Crystal record: Ca6O4SeS (P-3m1)

Ca6O4SeS was derived from Mg3O2S (P-3m1; itself made from MgO by substitution) by making a 1 + 1 superlattice of S and Se (0001) planes ({111} on the underlying cubic axes), then replacing Mg by Ca.

Method
The geometry is from PBEsol (Quantum ESPRESSO, 45 Ry cutoff) under symmetry constraints. Single-point runs followed with RPBE (VASP). Values from the machine-learned potential SevenNet-0 follow a separate relaxation.

Computing times, on virtual CPUs of a shared server
Method | k-points | One run
PBEsol (Quantum ESPRESSO) | 8×8×2 | 2.2 min on 6 CPUs
RPBE (VASP) | 8×8×2 | not given
SevenNet-0 | n/a | under 1 s on 1 CPU
One run is the wall time to compute the 12-atom cell from scratch, at fixed geometry with those k-points, plus any analysis of its bands, orbitals and charges, which differs between methods.

The formation energy's elemental references include the S8 molecule.

Structure
The crystal is trigonal (P-3m1). Its primitive cell in extended XYZ format, in Å:
12
Lattice="1.7903 -3.1009 0 1.7903 3.1009 0 0 0 17.8647" pbc="T T T"
O 1.79 -1.034 1.264
O 1.79 -1.034 10.323
O 1.79 1.034 7.669
O 1.79 1.034 16.474
Ca 0 0 17.8
Ca 0 0 8.997
Ca 1.79 1.034 2.589
Ca 1.79 1.034 11.651
Ca 1.79 -1.034 6.343
Ca 1.79 -1.034 15.146
Se 0 0 4.466
S 0 0 13.399

Stability
At 0 K, SevenNet-0 finds no imaginary vibration in a supercell of 48 atoms.

Properties
Band gap (eV): PBEsol gives 0.99, RPBE gives 1.21
Formation energy (eV/atom): PBEsol gives −2.610, SevenNet-0 gives −2.531
Volume per atom (Å³): PBEsol gives 16.53, SevenNet-0 gives 17.37
Bulk modulus (GPa): SevenNet-0 gives 72
Harmonic-mean electron mass (m_e): RPBE gives 0.489
Harmonic-mean hole mass (m_e): RPBE gives 0.58

In PBEsol the gap is indirect; the valence edge is mainly Se p; the conduction edge is mainly Ca d.